Relaxed structures: SnS

Biaxial strain was applied to SnS in the (100) plane. Positive strain is tensile. The atoms and the rest of the lattice relaxed, so that the only stress is the imposed one.

SnS (Pnma), -3% biaxial strain in the (100) plane, relaxed in rev-vdW-DF2 (VASP):
{"group": "Pnma", "cell": {"a": 11.517, "b": 3.903, "c": 4.188}, "sites": [["S", "4c", 0.1505, 0.75, 0.5314], ["Sn", "4c", 0.1205, 0.25, 0.0985]]}

SnS (Pnma), -1.5% biaxial strain in the (100) plane, relaxed in rev-vdW-DF2 (VASP):
{"group": "Pnma", "cell": {"a": 11.41, "b": 3.963, "c": 4.252}, "sites": [["S", "4c", 0.1489, 0.75, 0.5291], ["Sn", "4c", 0.1206, 0.25, 0.1081]]}

SnS (Pnma), +1.5% biaxial strain in the (100) plane, relaxed in rev-vdW-DF2 (VASP):
{"group": "Pnma", "cell": {"a": 11.219, "b": 4.084, "c": 4.382}, "sites": [["S", "4c", 0.1473, 0.75, 0.522], ["Sn", "4c", 0.1198, 0.25, 0.1241]]}

SnS (Pnma), +3% biaxial strain in the (100) plane, relaxed in rev-vdW-DF2 (VASP):
{"group": "Pnma", "cell": {"a": 11.125, "b": 4.144, "c": 4.447}, "sites": [["S", "4c", 0.1469, 0.75, 0.518], ["Sn", "4c", 0.1191, 0.25, 0.1316]]}

SnS (Pnma), +3% biaxial strain in the (100) plane, other dimensions held, relaxed in rev-vdW-DF2 (VASP):
{"group": "Pnma", "cell": {"a": 11.313, "b": 4.144, "c": 4.447}, "sites": [["S", "4c", 0.1484, 0.75, 0.5187], ["Sn", "4c", 0.1213, 0.25, 0.1304]]}
